Relaxed structures: In2AlP3

In In2AlP3, every In atom was replaced by Ga or Sb. Each began in the structure of In2AlP3, and the atoms and the lattice relaxed within its symmetry.

In2AlP3 (I-4m2), relaxed in r2SCAN+D3(BJ) (VASP):
{"group": "I-4m2", "cell": {"a": 4.047, "c": 17.217}, "sites": [["Al", "2a", 0, 0, 0], ["In", "4e", 0, 0, 0.3377], ["P", "2c", 0, 0.5, 0.25], ["P", "4f", 0, 0.5, 0.5736]]}

Ga2AlP3 (I-4m2), relaxed in r2SCAN+D3(BJ) (VASP):
{"group": "I-4m2", "cell": {"a": 3.845, "c": 16.288}, "sites": [["Al", "2a", 0, 0, 0], ["Ga", "4e", 0, 0, 0.3331], ["P", "2c", 0, 0.5, 0.25], ["P", "4f", 0, 0.5, 0.5833]]}

Ga2AlP3 (I-4m2), relaxed in LDA (CP2K):
{"group": "I-4m2", "cell": {"a": 3.828, "c": 16.227}, "sites": [["Al", "2a", 0, 0, 0], ["Ga", "4e", 0, 0, 0.3331], ["P", "2c", 0, 0.5, 0.25], ["P", "4f", 0, 0.5, 0.5834]]}

Sb2AlP3 (I-4m2), unstable to distortion according to a learned potential, relaxed in r2SCAN+D3(BJ) (VASP):
{"group": "I-4m2", "cell": {"a": 3.814, "c": 20.421}, "sites": [["Al", "2a", 0, 0, 0], ["P", "2c", 0, 0.5, 0.25], ["P", "4f", 0, 0.5, 0.5664], ["Sb", "4e", 0, 0, 0.3445]]}

Sb2AlP3 (I-4m2), unstable to distortion according to a learned potential, relaxed in LDA (CP2K):
{"group": "I-4m2", "cell": {"a": 3.796, "c": 20.305}, "sites": [["Al", "2a", 0, 0, 0], ["P", "2c", 0, 0.5, 0.25], ["P", "4f", 0, 0.5, 0.5667], ["Sb", "4e", 0, 0, 0.344]]}

Ga2AlP3 (I-4m2), held on the lattice of In2AlP3, relaxed in r2SCAN+D3(BJ) (VASP):
{"group": "I-4m2", "cell": {"a": 4.048, "c": 17.21}, "sites": [["Al", "2a", 0, 0, 0], ["Ga", "4e", 0, 0, 0.3333], ["P", "2c", 0, 0.5, 0.25], ["P", "4f", 0, 0.5, 0.5829]]}

Ga2AlP3 (I-4m2), held on the lattice of In2AlP3, relaxed in LDA (CP2K):
{"group": "I-4m2", "cell": {"a": 4.029, "c": 17.093}, "sites": [["Al", "2a", 0, 0, 0], ["Ga", "4e", 0, 0, 0.3332], ["P", "2c", 0, 0.5, 0.25], ["P", "4f", 0, 0.5, 0.5832]]}
